Relaxed structures: MoAl5

One point defect at a time was put into MoAl5: Al vacancy (site 2 of 3); Mo vacancy; Al-on-Mo antisite. The perfect cell has 48 atoms. Its lattice was held, and the atoms relaxed.

A neutral Al-on-Mo antisite in MoAl5 (P6322), 48-atom cell, relaxed in r2SCAN (VASP):
{"group": "P312", "cell": {"a": 9.739, "c": 8.825}, "sites": [["Al", "1a", 0, 0, 0], ["Al", "1b", 0, 0, 0.5], ["Al", "1c", "1/3", "2/3", 0], ["Al", "1d", "1/3", "2/3", 0.5], ["Al", "1e", "2/3", "1/3", 0], ["Al", "3j", 0.1695, 0.3391, 0], ["Al", "3j", 0.3426, 0.1713, 0], ["Al", "3k", 0.3333, 0.1666, 0.5], ["Al", "3k", 0.5004, 0.0009, 0.5], ["Al", "6l", 0.0015, 0.3313, 0.7502], ["Al", "6l", 0.0041, 0.1691, 0.2532], ["Al", "6l", 0.164, 0.5008, 0.2515], ["Al", "6l", 0.5055, 0.1654, 0.2522], ["Mo", "1f", "2/3", "1/3", 0.5], ["Mo", "3j", 0.5002, 0.0003, 0], ["Mo", "3k", 0.1681, 0.3362, 0.5]]}

A neutral Al-on-Mo antisite in MoAl5 (P6322), 48-atom cell, relaxed in PBEsol (VASP):
{"group": "P312", "cell": {"a": 9.759, "c": 8.826}, "sites": [["Al", "1b", 0, 0, 0.5], ["Al", "1c", "1/3", "2/3", 0], ["Al", "1d", "1/3", "2/3", 0.5], ["Al", "1e", "2/3", "1/3", 0], ["Al", "1f", "2/3", "1/3", 0.5], ["Al", "3j", 0.1665, 0.3331, 0], ["Al", "3j", 0.3327, 0.1663, 0], ["Al", "3k", 0.1614, 0.3229, 0.5], ["Al", "3k", 0.5032, 0.0063, 0.5], ["Al", "6l", 0.0018, 0.3374, 0.2503], ["Al", "6l", 0.1638, 0.5016, 0.7537], ["Al", "6l", 0.1681, 0.008, 0.7524], ["Al", "6l", 0.4968, 0.167, 0.7515], ["Mo", "1a", 0, 0, 0], ["Mo", "3j", 0.5016, 0.0032, 0], ["Mo", "3k", 0.333, 0.1665, 0.5]]}
